Relaxed structures: Ca6S5

Films of Ca6S5 with (010) faces were cut to different thicknesses. Each has the bulk's composition, and bare surfaces. The in-plane lattice was held at the bulk's, and all atoms relaxed.

Ca6S5 (C2/m), relaxed in SOGGA (VASP):
{"group": "C2/m", "cell": {"a": 6.87, "b": 11.898, "c": 6.873, "beta": 109.49}, "sites": [["Ca", "4i", 0.2492, 0.5, 0.25], ["Ca", "8j", 0.2492, 0.3338, 0.7489], ["S", "2a", 0, 0, 0], ["S", "4g", 0, 0.3325, 0], ["S", "4h", 0, 0.1664, 0.5]]}

The (010) surface of Ca6S5 (C2/m), 6.0 Å film, relaxed in HSE06 (our DFT code):
11
Lattice="6.9605 0.0003 0 -2.3217 6.5605 0 0 0 16.9878" pbc="T T F"
S 0 0 6.512
S 2.319 3.28 6.512
Ca 4.621 1.614 6.641
Ca 0.017 4.947 6.641
Ca 1.172 1.632 8.494
S -1.161 3.28 8.494
Ca 3.467 4.929 8.494
Ca 4.621 1.614 10.347
Ca 0.017 4.947 10.347
S 0 0 10.476
S 2.319 3.28 10.476

The (010) surface of Ca6S5 (C2/m), 6.0 Å film, relaxed in PBEsol (our DFT code):
11
Lattice="6.8815 0.0002 0 -2.2954 6.485 0 0 0 16.9878" pbc="T T F"
S 0 0 6.53
S 2.293 3.243 6.53
Ca 4.572 1.599 6.65
Ca 0.014 4.886 6.65
Ca 1.162 1.61 8.494
S -1.148 3.242 8.494
Ca 3.424 4.875 8.494
Ca 4.572 1.599 10.338
Ca 0.014 4.886 10.338
S 0 0 10.457
S 2.293 3.243 10.457

The (010) surface of Ca6S5 (C2/m), 6.0 Å film, relaxed in r2SCAN (our DFT code):
11
Lattice="6.956 0.0004 0 -2.3201 6.5562 0 0 0 16.9878" pbc="T T F"
S 0 0 6.514
S 2.318 3.278 6.514
Ca 4.621 1.617 6.636
Ca 0.015 4.94 6.636
Ca 1.172 1.63 8.494
S -1.16 3.278 8.494
Ca 3.464 4.927 8.494
Ca 4.621 1.617 10.352
Ca 0.015 4.94 10.352
S 0 0 10.474
S 2.318 3.278 10.474

The (010) surface of Ca6S5 (C2/m), 6.0 Å film, relaxed in SOGGA (VASP):
11
Lattice="6.8725 0.0001 0 -2.2925 6.4761 0 0 0 16.9878" pbc="T T F"
S 0 0 6.527
S 2.29 3.238 6.527
Ca 4.565 1.596 6.651
Ca 0.015 4.88 6.651
Ca 1.162 1.607 8.494
S -1.146 3.238 8.494
Ca 3.418 4.869 8.494
Ca 4.565 1.596 10.337
Ca 0.015 4.88 10.337
S 0 0 10.46
S 2.29 3.238 10.46

The (010) surface of Ca6S5 (C2/m), 11.9 Å film, relaxed in HSE06 (our DFT code):
22
Lattice="6.9605 0.0003 0 -2.3217 6.5605 0 0 0 22.945" pbc="T T F"
S 0 0 6.467
S 2.319 3.28 6.47
Ca 4.607 1.593 6.647
Ca 0.032 4.968 6.647
Ca 1.166 1.635 8.332
Ca 3.473 4.925 8.332
S -1.161 3.28 8.461
S 0 0 10.455
Ca 4.647 1.655 10.524
S 2.319 3.28 10.474
Ca -0.008 4.905 10.524
Ca 1.153 1.625 12.421
Ca 3.486 4.936 12.421
S 3.48 0 12.471
S -1.161 3.28 12.49
S 0 0 14.484
Ca 4.634 1.645 14.612
Ca 0.005 4.916 14.612
Ca 1.192 1.687 16.298
Ca 3.446 4.873 16.298
S 3.48 0 16.475
S -1.161 3.28 16.478

The (010) surface of Ca6S5 (C2/m), 11.9 Å film, relaxed in PBEsol (our DFT code):
22
Lattice="6.8815 0.0002 0 -2.2954 6.485 0 0 0 22.945" pbc="T T F"
S 0 0 6.522
S 2.293 3.243 6.523
Ca 4.559 1.581 6.685
Ca 0.027 4.904 6.685
Ca 1.155 1.615 8.38
Ca 3.431 4.87 8.38
S -1.148 3.242 8.495
S 0 0 10.47
Ca 4.592 1.634 10.53
S 2.293 3.243 10.482
Ca -0.006 4.851 10.53
Ca 1.141 1.608 12.415
Ca 3.445 4.877 12.415
S 3.441 0 12.463
S -1.148 3.242 12.475
S 0 0 14.45
Ca 4.579 1.628 14.565
Ca 0.008 4.858 14.565
Ca 1.174 1.661 16.26
Ca 3.412 4.824 16.26
S 3.441 0 16.422
S -1.148 3.242 16.423

The (010) surface of Ca6S5 (C2/m), 11.9 Å film, relaxed in r2SCAN (our DFT code):
22
Lattice="6.956 0.0004 0 -2.3201 6.5562 0 0 0 22.945" pbc="T T F"
S 0 0 6.47
S 2.318 3.278 6.473
Ca 4.609 1.599 6.642
Ca 0.027 4.957 6.642
Ca 1.167 1.633 8.339
Ca 3.469 4.923 8.339
S -1.16 3.278 8.464
S 0 0 10.456
Ca 4.643 1.654 10.523
S 2.318 3.278 10.473
Ca -0.007 4.903 10.523
Ca 1.153 1.625 12.422
Ca 3.483 4.932 12.422
S 3.478 0 12.472
S -1.16 3.278 12.489
S 0 0 14.481
Ca 4.629 1.645 14.606
Ca 0.007 4.911 14.606
Ca 1.187 1.679 16.303
Ca 3.449 4.877 16.303
S 3.478 0 16.472
S -1.16 3.278 16.475

The (010) surface of Ca6S5 (C2/m), 11.9 Å film, relaxed in SOGGA (VASP):
22
Lattice="6.8725 0.0001 0 -2.2925 6.4761 0 0 0 22.945" pbc="T T F"
S 0 0 6.521
S 2.29 3.238 6.522
Ca 4.554 1.58 6.688
Ca 0.026 4.896 6.688
Ca 1.155 1.612 8.385
Ca 3.425 4.865 8.385
S -1.146 3.238 8.498
S 0 0 10.472
Ca 4.585 1.629 10.528
S 2.29 3.238 10.48
Ca -0.005 4.847 10.528
Ca 1.141 1.609 12.417
Ca 3.439 4.867 12.417
S 3.436 0 12.465
S -1.146 3.238 12.473
S 0 0 14.447
Ca 4.571 1.627 14.56
Ca 0.009 4.85 14.56
Ca 1.172 1.658 16.257
Ca 3.408 4.818 16.257
S 3.436 0 16.423
S -1.146 3.238 16.424

The (010) surface of Ca6S5 (C2/m), 17.9 Å film, relaxed in HSE06 (our DFT code):
33
Lattice="6.9605 0.0003 0 -2.3217 6.5605 0 0 0 28.9022" pbc="T T F"
S 0 0 6.436
S 2.319 3.28 6.437
Ca 4.607 1.594 6.607
Ca 0.032 4.967 6.607
Ca 1.166 1.635 8.308
Ca 3.473 4.926 8.308
S -1.161 3.28 8.422
S 0 0 10.435
S 2.319 3.28 10.43
Ca 4.647 1.651 10.464
Ca -0.009 4.909 10.464
S 3.48 0 12.432
Ca 1.164 1.644 12.431
S -1.161 3.28 12.447
Ca 3.475 4.917 12.431
S 0 0 14.451
Ca 4.634 1.643 14.451
Ca 0.005 4.918 14.451
S 3.48 0 16.47
Ca 1.164 1.644 16.471
S -1.161 3.28 16.456
Ca 3.475 4.917 16.471
Ca 4.647 1.651 18.438
Ca -0.009 4.909 18.438
S 0 0 18.467
S 2.319 3.28 18.473
S -1.161 3.28 20.481
Ca 1.166 1.635 20.594
Ca 3.473 4.926 20.594
Ca 4.607 1.594 22.296
Ca 0.032 4.967 22.296
S 0 0 22.466
S 2.319 3.28 22.466

The (010) surface of Ca6S5 (C2/m), 17.9 Å film, relaxed in PBEsol (our DFT code):
33
Lattice="6.8815 0.0002 0 -2.2954 6.485 0 0 0 28.9022" pbc="T T F"
S 0 0 6.524
S 2.293 3.243 6.525
Ca 4.559 1.582 6.68
Ca 0.027 4.903 6.68
Ca 1.155 1.614 8.389
Ca 3.431 4.871 8.389
S -1.148 3.242 8.49
S 0 0 10.483
Ca 4.592 1.631 10.506
S 2.293 3.243 10.475
Ca -0.006 4.854 10.506
S 3.441 0 12.457
Ca 1.15 1.623 12.452
S -1.148 3.242 12.466
Ca 3.436 4.862 12.452
S 0 0 14.451
Ca 4.587 1.62 14.451
Ca -0.001 4.865 14.451
S 3.441 0 16.445
S -1.148 3.242 16.436
Ca 1.15 1.623 16.45
Ca 3.436 4.862 16.45
S 0 0 18.419
Ca 4.592 1.631 18.396
S 2.293 3.243 18.427
Ca -0.006 4.854 18.396
S -1.148 3.242 20.413
Ca 1.155 1.614 20.513
Ca 3.431 4.871 20.513
Ca 4.559 1.582 22.222
Ca 0.027 4.903 22.222
S 0 0 22.378
S 2.293 3.243 22.377

The (010) surface of Ca6S5 (C2/m), 17.9 Å film, relaxed in r2SCAN (our DFT code):
33
Lattice="6.956 0.0004 0 -2.3201 6.5562 0 0 0 28.9022" pbc="T T F"
S 0 0 6.44
S 2.318 3.278 6.441
Ca 4.609 1.6 6.603
Ca 0.027 4.956 6.603
Ca 1.167 1.632 8.316
Ca 3.469 4.924 8.316
S -1.16 3.278 8.426
S 0 0 10.436
S 2.318 3.278 10.432
Ca 4.643 1.65 10.466
Ca -0.008 4.907 10.466
S 3.478 0 12.435
Ca 1.162 1.641 12.43
S -1.16 3.278 12.448
Ca 3.474 4.916 12.43
S 0 0 14.451
Ca 4.634 1.64 14.451
Ca 0.002 4.917 14.451
S 3.478 0 16.467
Ca 1.162 1.641 16.472
S -1.16 3.278 16.455
Ca 3.474 4.916 16.472
Ca 4.643 1.65 18.436
Ca -0.008 4.907 18.436
S 0 0 18.466
S 2.318 3.278 18.47
S -1.16 3.278 20.477
Ca 1.167 1.632 20.586
Ca 3.469 4.924 20.586
Ca 4.609 1.6 22.3
Ca 0.027 4.956 22.3
S 0 0 22.462
S 2.318 3.278 22.461

The (010) surface of Ca6S5 (C2/m), 17.9 Å film, relaxed in SOGGA (VASP):
33
Lattice="6.8725 0.0001 0 -2.2925 6.4761 0 0 0 28.9022" pbc="T T F"
S 0 0 6.526
S 2.29 3.238 6.526
Ca 4.553 1.58 6.685
Ca 0.027 4.896 6.685
Ca 1.155 1.611 8.397
Ca 3.425 4.865 8.397
S -1.146 3.238 8.495
S 0 0 10.487
Ca 4.585 1.626 10.507
S 2.29 3.238 10.477
Ca -0.005 4.85 10.507
S 3.436 0 12.46
Ca 1.149 1.622 12.455
S -1.146 3.238 12.465
Ca 3.431 4.854 12.455
S 0 0 14.451
Ca 4.58 1.619 14.451
Ca 0 4.857 14.451
S 3.436 0 16.442
Ca 1.149 1.622 16.447
S -1.146 3.238 16.437
Ca 3.431 4.854 16.447
S 0 0 18.415
Ca 4.585 1.626 18.395
S 2.29 3.238 18.426
Ca -0.005 4.85 18.395
S -1.146 3.238 20.407
Ca 1.155 1.611 20.506
Ca 3.425 4.865 20.506
Ca 4.553 1.58 22.217
Ca 0.027 4.896 22.217
S 0 0 22.376
S 2.29 3.238 22.376
